Computed properties of Ti2ZrNi4Sb4 (I-42m)

This crystal was modelled from Hf2ZrNi4Sb4 (I-42m) by replacing Hf by Ti.

How was it computed?
HSE06: hybrid DFT, gave the structure
r2SCAN: meta-GGA DFT, relaxed for itself
PET-OMat-S: machine-learned potential, relaxed for itself
PBEsol: plane-wave DFT, relaxed for itself

Computing times, on virtual CPUs of a shared Intel Xeon server
Method | k-points | One run
HSE06 | 3×3×3 | 3.6 min on 2 CPUs
PBEsol | 6×6×6 | 2.8 min on 1 CPU
r2SCAN | 6×6×6 | 86 s on 4 CPUs
PET-OMat-S | n/a | under 1 s on 1 CPU
One run is the wall time to compute the 11-atom cell from scratch, at fixed geometry with those k-points, plus any analysis of its bands, orbitals and charges, which differs between methods. Semilocal runs correct the energies, forces and stresses of HSE06 for a coarse k-mesh, and a single run's time leaves them out.

The properties listed below are for a state with no moment on Ni. Spin-orbit coupling is left out of the properties listed below, though the crystal holds Sb. The HSE06 k-mesh is coarse, which can put its gap about 0.05 eV off.

What does the calculation predict?
Property | HSE06 | r2SCAN | PET-OMat-S | PBEsol
Band gap (eV) | 0.96 | 0.84 | n/a | 0.69
Formation energy (eV/atom) | −0.711 | −0.656 | −0.552 | −0.616
Volume per atom (Å³) | 18.68 | 18.91 | 19.23 | 18.54
Bulk modulus (GPa) | n/a | n/a | 106 | 125
Harmonic-mean electron mass (m_e) | n/a | 1.300 | n/a | 1.361
Harmonic-mean hole mass (m_e) | n/a | n/a | n/a | 0.83
Shear modulus (GPa) | n/a | n/a | 53 | 66
Debye temperature from elasticity (K) | n/a | n/a | 338 | 374

In HSE06 the gap is indirect.

What is known of its stability?
At 0 K, HSE06 finds no imaginary vibration at the zone centre.

Where are the atoms?
The crystal is tetragonal (I-42m). Its primitive cell in extended XYZ format, in Å:
11
Lattice="-2.9644 2.9644 5.847 2.9644 -2.9644 5.847 2.9644 2.9644 -5.847" pbc="T T T"
Ni -1.53 1.53 7.397
Ni 1.53 1.53 4.297
Ni 1.53 -1.53 7.397
Ni 1.435 1.435 -1.55
Zr 0 0 0
Sb 2.964 0 0
Sb 0 2.964 0
Sb 0 0 3.07
Sb 0 0 8.624
Ti 2.964 0 2.924
Ti 0 2.964 2.924